Computed properties of MoGeSi (Cm)

MoGeSi was built from WGeSi (Cm; itself made from WSi2 by substitution) by replacing W by Mo.

How was it computed?
We optimised the atoms and lattice with plane-wave LDA in VASP, keeping the symmetry. For comparison we relaxed it with the machine-learned potential MACE-MPA-0.

Computing times, on virtual CPUs of a shared server
Method | k-points | One run
LDA (VASP) | 7×7×7 | 2.8 min on 6 CPUs
r2SCAN (VASP) | 7×7×7 | 3.2 min on 12 CPUs
MACE-MPA-0 | n/a | under 1 s on 1 CPU
One run is the wall time to compute the 9-atom cell from scratch, at fixed geometry with those k-points, plus any analysis of its bands, orbitals and charges, which differs between methods.

The density of states is a broadened average over interpolated bands, and can be 20% or more from the value at the Fermi level itself.

What does the calculation predict?
Method | Formation energy (eV/atom) | Volume per atom (Å³) | Bulk modulus (GPa) | Density of states at E_F (states/eV per atom)
LDA | −0.392 | 13.87 | n/a | 0.12
MACE-MPA-0 | −0.306 | 14.50 | 189 | n/a

It has no band gap in LDA, and the states at the Fermi level are mainly Mo d.

What is known of its stability?
At 0 K, MACE-MPA-0 finds no imaginary vibration in a supercell of 72 atoms.

Where are the atoms?
The crystal is monoclinic (Cm). Its primitive cell in extended XYZ format, in Å:
9
Lattice="-2.2854 1.165 -5.9547 2.2854 1.165 -5.9547 0 -4.5883 0.0065" pbc="T T T"
Si 0 -0.007 -10.536
Si 0 -2.25 -9.299
Si 0 -0.007 -2.633
Ge 0 -2.302 -6.627
Ge 0 0.026 -5.27
Ge 0 -2.257 -1.331
Mo 0 -2.26 -11.883
Mo 0 0.051 -7.988
Mo 0 -2.286 -3.946